Relaxed structures: NiSn

The outermost plane of Sn on both faces of a (11-20) film of NiSn was replaced by Al, Ge or Sb. The film has 28 atoms in its cell. They relaxed, at the in-plane lattice that an earlier step gave it.

A (11-20) film of NiSn, about 14 Å thick, relaxed in PBEsol:
28
Lattice="5.0144 0 0 0 6.8045 0 0 0 24.7849" pbc="T T F"
Sn 3.761 1.197 6.53
Sn 1.254 5.607 6.53
Ni 0 3.402 6.578
Ni 2.507 3.402 6.578
Ni 0 0 8.438
Ni 2.507 0 8.438
Sn 1.254 2.264 8.469
Sn 3.761 4.54 8.469
Sn 3.761 1.128 10.416
Ni 0 3.402 10.434
Ni 2.507 3.402 10.434
Sn 1.254 5.676 10.416
Ni 0 0 12.392
Ni 2.507 0 12.392
Sn 1.254 2.267 12.392
Sn 3.761 4.538 12.392
Sn 3.761 1.128 14.368
Ni 0 3.402 14.351
Ni 2.507 3.402 14.351
Sn 1.254 5.676 14.368
Ni 0 0 16.347
Ni 2.507 0 16.347
Sn 1.254 2.264 16.316
Sn 3.761 4.54 16.316
Ni 0 3.402 18.206
Ni 2.507 3.402 18.206
Sn 3.761 1.197 18.255
Sn 1.254 5.607 18.255

A (11-20) film of NiSn, about 14 Å thick, relaxed in r2SCAN:
28
Lattice="5.0144 0 0 0 6.8045 0 0 0 24.7849" pbc="T T F"
Sn 3.761 1.184 6.467
Ni 0 3.402 6.536
Ni 2.507 3.402 6.536
Sn 1.254 5.621 6.467
Ni 0 0 8.401
Ni 2.507 0 8.401
Sn 1.254 2.268 8.435
Sn 3.761 4.536 8.435
Sn 3.761 1.121 10.399
Ni 0 3.402 10.415
Ni 2.507 3.402 10.415
Sn 1.254 5.683 10.399
Ni 0 0 12.392
Ni 2.507 0 12.392
Sn 1.254 2.275 12.392
Sn 3.761 4.529 12.392
Sn 3.761 1.121 14.386
Ni 0 3.402 14.37
Ni 2.507 3.402 14.37
Sn 1.254 5.683 14.386
Ni 0 0 16.384
Ni 2.507 0 16.384
Sn 1.254 2.268 16.35
Sn 3.761 4.536 16.35
Ni 0 3.402 18.248
Ni 2.507 3.402 18.248
Sn 3.761 1.184 18.318
Sn 1.254 5.621 18.318

A (11-20) film of NiSn, about 14 Å thick, with Al for the outermost Sn, relaxed in PBEsol:
28
Lattice="5.0144 0 0 0 6.8045 0 0 0 24.7257" pbc="T T F"
Ni 0 3.402 6.549
Ni 2.507 3.402 6.549
Al 3.761 1.421 6.969
Al 1.254 5.384 6.969
Ni 0 0 8.389
Ni 2.507 0 8.389
Sn 1.254 2.247 8.438
Sn 3.761 4.558 8.438
Sn 3.761 1.125 10.402
Ni 0 3.402 10.388
Ni 2.507 3.402 10.388
Sn 1.254 5.68 10.402
Ni 0 0 12.363
Ni 2.507 0 12.363
Sn 1.254 2.271 12.363
Sn 3.761 4.533 12.363
Sn 3.761 1.125 14.324
Ni 0 3.402 14.338
Ni 2.507 3.402 14.338
Sn 1.254 5.68 14.324
Ni 0 0 16.336
Ni 2.507 0 16.336
Sn 1.254 2.247 16.288
Sn 3.761 4.558 16.288
Al 3.761 1.421 17.757
Al 1.254 5.384 17.757
Ni 0 3.402 18.177
Ni 2.507 3.402 18.177

A (11-20) film of NiSn, about 14 Å thick, with Al for the outermost Sn, relaxed in r2SCAN:
28
Lattice="5.0144 0 0 0 6.8045 0 0 0 24.7257" pbc="T T F"
Ni 0 3.402 6.504
Ni 2.507 3.402 6.504
Al 3.761 1.417 6.932
Al 1.254 5.388 6.932
Ni 0 0 8.355
Ni 2.507 0 8.355
Sn 1.254 2.248 8.399
Sn 3.761 4.557 8.399
Sn 3.761 1.119 10.386
Ni 0 3.402 10.369
Ni 2.507 3.402 10.369
Sn 1.254 5.685 10.386
Ni 0 0 12.363
Ni 2.507 0 12.363
Sn 1.254 2.279 12.363
Sn 3.761 4.526 12.363
Sn 3.761 1.119 14.34
Sn 1.254 5.685 14.34
Ni 0 3.402 14.356
Ni 2.507 3.402 14.356
Sn 1.254 2.248 16.327
Sn 3.761 4.557 16.327
Ni 0 0 16.371
Ni 2.507 0 16.371
Al 3.761 1.417 17.793
Al 1.254 5.388 17.793
Ni 0 3.402 18.222
Ni 2.507 3.402 18.222

A (11-20) film of NiSn, about 14 Å thick, with Ge for the outermost Sn, relaxed in PBEsol:
28
Lattice="5.0144 0 0 0 6.8045 0 0 0 24.7257" pbc="T T F"
Ni 0 3.402 6.672
Ni 2.507 3.402 6.672
Ge 3.761 1.448 6.872
Ge 1.254 5.357 6.872
Ni 0 0 8.267
Ni 2.507 0 8.267
Sn 1.254 2.233 8.533
Sn 3.761 4.572 8.533
Sn 3.761 1.101 10.359
Sn 1.254 5.703 10.359
Ni 0 3.402 10.451
Ni 2.507 3.402 10.451
Ni 0 0 12.363
Ni 2.507 0 12.363
Sn 1.254 2.233 12.363
Sn 3.761 4.571 12.363
Ni 0 3.402 14.275
Ni 2.507 3.402 14.275
Sn 3.761 1.101 14.367
Sn 1.254 5.703 14.367
Sn 1.254 2.233 16.193
Sn 3.761 4.572 16.193
Ni 0 0 16.459
Ni 2.507 0 16.459
Ge 3.761 1.448 17.854
Ge 1.254 5.357 17.854
Ni 0 3.402 18.054
Ni 2.507 3.402 18.054

A (11-20) film of NiSn, about 14 Å thick, with Ge for the outermost Sn, relaxed in r2SCAN:
28
Lattice="5.0144 0 0 0 6.8045 0 0 0 24.7257" pbc="T T F"
Ni 0 3.402 6.617
Ni 2.507 3.402 6.617
Ge 3.761 1.439 6.802
Ge 1.254 5.365 6.802
Ni 0 0 8.223
Ni 2.507 0 8.223
Sn 1.254 2.238 8.489
Sn 3.761 4.566 8.489
Sn 3.761 1.094 10.338
Sn 1.254 5.711 10.338
Ni 0 3.402 10.425
Ni 2.507 3.402 10.425
Ni 0 0 12.363
Ni 2.507 0 12.363
Sn 1.254 2.249 12.363
Sn 3.761 4.555 12.363
Ni 0 3.402 14.301
Ni 2.507 3.402 14.301
Sn 3.761 1.094 14.388
Sn 1.254 5.711 14.388
Sn 1.254 2.238 16.237
Sn 3.761 4.566 16.237
Ni 0 0 16.503
Ni 2.507 0 16.503
Ge 3.761 1.439 17.924
Ge 1.254 5.365 17.924
Ni 0 3.402 18.109
Ni 2.507 3.402 18.109

A (11-20) film of NiSn, about 14 Å thick, with Sb for the outermost Sn, relaxed in PBEsol:
28
Lattice="5.0144 0 0 0 6.8045 0 0 0 24.7257" pbc="T T F"
Sb 3.761 1.232 6.457
Sb 1.254 5.572 6.457
Ni 0 3.402 6.625
Ni 2.507 3.402 6.625
Ni 0 0 8.343
Ni 2.507 0 8.343
Sn 1.254 2.248 8.473
Sn 3.761 4.557 8.473
Sn 3.761 1.11 10.367
Ni 0 3.402 10.419
Ni 2.507 3.402 10.419
Sn 1.254 5.695 10.367
Ni 0 0 12.363
Ni 2.507 0 12.363
Sn 1.254 2.254 12.363
Sn 3.761 4.551 12.363
Ni 0 3.402 14.307
Ni 2.507 3.402 14.307
Sn 3.761 1.11 14.358
Sn 1.254 5.695 14.358
Sn 1.254 2.248 16.253
Sn 3.761 4.557 16.253
Ni 0 0 16.382
Ni 2.507 0 16.382
Ni 0 3.402 18.101
Ni 2.507 3.402 18.101
Sb 3.761 1.232 18.269
Sb 1.254 5.572 18.269

A (11-20) film of NiSn, about 14 Å thick, with Sb for the outermost Sn, relaxed in r2SCAN:
28
Lattice="5.0144 0 0 0 6.8045 0 0 0 24.7257" pbc="T T F"
Sb 3.761 1.231 6.383
Sb 1.254 5.574 6.383
Ni 0 3.402 6.59
Ni 2.507 3.402 6.59
Ni 0 0 8.294
Ni 2.507 0 8.294
Sn 1.254 2.251 8.444
Sn 3.761 4.554 8.444
Sn 3.761 1.1 10.344
Sn 1.254 5.704 10.344
Ni 0 3.402 10.402
Ni 2.507 3.402 10.402
Ni 0 0 12.363
Ni 2.507 0 12.363
Sn 1.254 2.261 12.363
Sn 3.761 4.544 12.363
Ni 0 3.402 14.324
Ni 2.507 3.402 14.324
Sn 3.761 1.1 14.382
Sn 1.254 5.704 14.382
Sn 1.254 2.251 16.282
Sn 3.761 4.554 16.282
Ni 0 0 16.432
Ni 2.507 0 16.432
Ni 0 3.402 18.135
Ni 2.507 3.402 18.135
Sb 3.761 1.231 18.342
Sb 1.254 5.574 18.342
